Crystal record: NaLiAl2O4 (C2221)

This crystal was modelled from NaLiGa2O4 (C2221; itself made from LiAlO2 by substitution) by replacing Ga by Al.

How was it computed?
PBE: plane-wave DFT (VASP), gave the structure
mBJ: DFT with a model potential (VASP), at the PBE geometry
SevenNet-0+D3(BJ): machine-learned potential, relaxed for itself

Computing times, on virtual CPUs of a shared server
Method | k-points | One run
PBE (VASP) | 4×4×4 | 2.4 min on 1 CPU
mBJ (VASP) | 4×4×4 | 4.1 min on 2 CPUs
SevenNet-0+D3(BJ) | n/a | under 1 s on 1 CPU
One run is the wall time to compute the 16-atom cell from scratch, at fixed geometry with those k-points, plus any analysis of its bands, orbitals and charges, which differs between methods.

Where are the atoms?
The crystal is orthorhombic (C2221). Its primitive cell in fractional coordinates:
a, b, c = 5.329, 5.329, 6.719 Å; α, β, γ = 90°, 90°, 93.39°
Li 0.6822 0.6822 0
Li 0.3178 0.3178 0.5
O 0.6478 0.3017 0.9573
O 0.2393 0.1438 0.2194
O 0.8562 0.7607 0.2806
O 0.7607 0.8562 0.7194
O 0.1438 0.2393 0.7806
O 0.3017 0.6478 0.0427
O 0.6983 0.3522 0.5427
O 0.3522 0.6983 0.4573
Na 0.8026 0.1974 0.25
Na 0.1974 0.8026 0.75
Al 0.1899 0.8101 0.25
Al 0.6796 0.6796 0.5
Al 0.3204 0.3204 0
Al 0.8101 0.1899 0.75

What does the calculation predict?
Property | Method and value
Band gap (eV) | PBE gives 4.05, mBJ gives 6.59
Formation energy (eV/atom) | PBE gives −2.654, SevenNet-0+D3(BJ) gives −2.732
Volume per atom (Å³) | PBE gives 11.90, SevenNet-0+D3(BJ) gives 11.56
Bulk modulus (GPa) | SevenNet-0+D3(BJ) gives 87
Harmonic-mean electron mass (m_e) | PBE gives 0.454
Harmonic-mean hole mass (m_e) | PBE gives 2.72

In PBE the gap is direct; the valence edge is mainly O p.

What is known of its stability?
At 0 K, SevenNet-0+D3(BJ) finds no imaginary vibration in a supercell of 64 atoms.